Relaxed structures: Mg2CdZnO4

One point defect at a time was put into Mg2CdZnO4: O vacancy (next to 4 Cd and 2 Zn); Mg vacancy (site 1 of 2); Cd vacancy. The perfect cell has 32 atoms. Its lattice was held, and the atoms relaxed.

Mg2CdZnO4 (P4/mmm), relaxed in r2SCAN:
{"group": "P4/mmm", "cell": {"a": 4.392, "c": 8.754}, "sites": [["Cd", "2e", 0, 0.5, 0.5], ["Mg", "2f", 0, 0.5, 0], ["Mg", "2h", 0.5, 0.5, 0.2382], ["O", "1a", 0, 0, 0], ["O", "1b", 0, 0, 0.5], ["O", "1c", 0.5, 0.5, 0], ["O", "1d", 0.5, 0.5, 0.5], ["O", "4i", 0, 0.5, 0.233], ["Zn", "2g", 0, 0, 0.2381]]}

Mg2CdZnO4 (P4/mmm), relaxed in PBEsol:
{"group": "P4/mmm", "cell": {"a": 4.39, "c": 8.752}, "sites": [["Cd", "2e", 0, 0.5, 0.5], ["Mg", "2f", 0, 0.5, 0], ["Mg", "2h", 0.5, 0.5, 0.2395], ["O", "1a", 0, 0, 0], ["O", "1b", 0, 0, 0.5], ["O", "1c", 0.5, 0.5, 0], ["O", "1d", 0.5, 0.5, 0.5], ["O", "4i", 0, 0.5, 0.2337], ["Zn", "2g", 0, 0, 0.2385]]}

A neutral O vacancy (next to 4 Cd and 2 Zn) in Mg2CdZnO4 (P4/mmm), 32-atom cell, relaxed in r2SCAN:
{"group": "I4/mmm", "cell": {"a": 6.212, "c": 17.508}, "sites": [["Cd", "8h", 0.2323, 0.2323, 0], ["Mg", "8f", 0.25, 0.25, 0.25], ["Mg", "8g", 0, 0.5, 0.1311], ["O", "2b", 0, 0, 0.5], ["O", "4c", 0, 0.5, 0], ["O", "4d", 0, 0.5, 0.25], ["O", "4e", 0, 0, 0.2506], ["O", "16m", 0.2494, 0.2494, 0.3666], ["Zn", "4e", 0, 0, 0.1339], ["Zn", "4e", 0, 0, 0.374]]}

A neutral O vacancy (next to 4 Cd and 2 Zn) in Mg2CdZnO4 (P4/mmm), 32-atom cell, relaxed in PBEsol:
{"group": "I4/mmm", "cell": {"a": 6.208, "c": 17.505}, "sites": [["Cd", "8h", 0.2319, 0.2319, 0], ["Mg", "8f", 0.25, 0.25, 0.25], ["Mg", "8g", 0, 0.5, 0.1305], ["O", "2b", 0, 0, 0.5], ["O", "4c", 0, 0.5, 0], ["O", "4d", 0, 0.5, 0.25], ["O", "4e", 0, 0, 0.2505], ["O", "16m", 0.2493, 0.2493, 0.3671], ["Zn", "4e", 0, 0, 0.1335], ["Zn", "4e", 0, 0, 0.3744]]}

A neutral Mg vacancy (site 1 of 2) in Mg2CdZnO4 (P4/mmm), 32-atom cell, spin-polarized, relaxed in r2SCAN:
{"group": "Fmmm", "cell": {"a": 8.785, "b": 8.785, "c": 17.508}, "sites": [["Cd", "8f", 0.25, 0.25, 0.25], ["Cd", "8i", 0, 0, 0.2538], ["Mg", "4b", 0, 0, 0.5], ["Mg", "8e", 0.25, 0.25, 0], ["Mg", "16m", 0, 0.2461, 0.1138], ["O", "8c", 0, 0.25, 0.25], ["O", "8d", 0.25, 0, 0.25], ["O", "8g", 0.2341, 0, 0.5], ["O", "8h", 0, 0.2334, 0.5], ["O", "8i", 0, 0, 0.1284], ["O", "8i", 0, 0, 0.3784], ["O", "16j", 0.25, 0.25, 0.117], ["Zn", "16n", 0.2396, 0, 0.112]]}

A neutral Mg vacancy (site 1 of 2) in Mg2CdZnO4 (P4/mmm), 32-atom cell, spin-polarized, relaxed in PBEsol:
{"group": "Fmmm", "cell": {"a": 8.779, "b": 8.779, "c": 17.505}, "sites": [["Cd", "8f", 0.25, 0.25, 0.25], ["Cd", "8i", 0, 0, 0.2538], ["Mg", "4b", 0, 0, 0.5], ["Mg", "8e", 0.25, 0.25, 0], ["Mg", "16m", 0, 0.2458, 0.1144], ["O", "8c", 0, 0.25, 0.25], ["O", "8d", 0.25, 0, 0.25], ["O", "8g", 0.2344, 0, 0.5], ["O", "8h", 0, 0.2337, 0.5], ["O", "8i", 0, 0, 0.1287], ["O", "8i", 0, 0, 0.378], ["O", "16j", 0.25, 0.25, 0.1175], ["Zn", "16n", 0.2394, 0, 0.1123]]}

A neutral Cd vacancy in Mg2CdZnO4 (P4/mmm), 32-atom cell, spin-polarized, relaxed in r2SCAN:
{"group": "Fmmm", "cell": {"a": 8.785, "b": 8.785, "c": 17.508}, "sites": [["Cd", "4b", 0, 0, 0.5], ["Cd", "8e", 0.25, 0.25, 0], ["Mg", "8f", 0.25, 0.25, 0.25], ["Mg", "8i", 0, 0, 0.2521], ["Mg", "16m", 0, 0.2437, 0.1294], ["O", "8c", 0, 0.25, 0.25], ["O", "8d", 0.25, 0, 0.25], ["O", "8g", 0.2454, 0, 0.5], ["O", "8h", 0, 0.2441, 0.5], ["O", "8i", 0, 0, 0.1359], ["O", "8i", 0, 0, 0.3675], ["O", "16j", 0.25, 0.25, 0.1322], ["Zn", "16n", 0.2411, 0, 0.129]]}

A neutral Cd vacancy in Mg2CdZnO4 (P4/mmm), 32-atom cell, spin-polarized, relaxed in PBEsol:
{"group": "Fmmm", "cell": {"a": 8.779, "b": 8.779, "c": 17.505}, "sites": [["Cd", "4b", 0, 0, 0.5], ["Cd", "8e", 0.25, 0.25, 0], ["Mg", "8f", 0.25, 0.25, 0.25], ["Mg", "8i", 0, 0, 0.252], ["Mg", "16m", 0, 0.2441, 0.1288], ["O", "8c", 0, 0.25, 0.25], ["O", "8d", 0.25, 0, 0.25], ["O", "8g", 0.2456, 0, 0.5], ["O", "8h", 0, 0.2439, 0.5], ["O", "8i", 0, 0, 0.1355], ["O", "8i", 0, 0, 0.3677], ["O", "16j", 0.25, 0.25, 0.1319], ["Zn", "16n", 0.2412, 0, 0.1288]]}
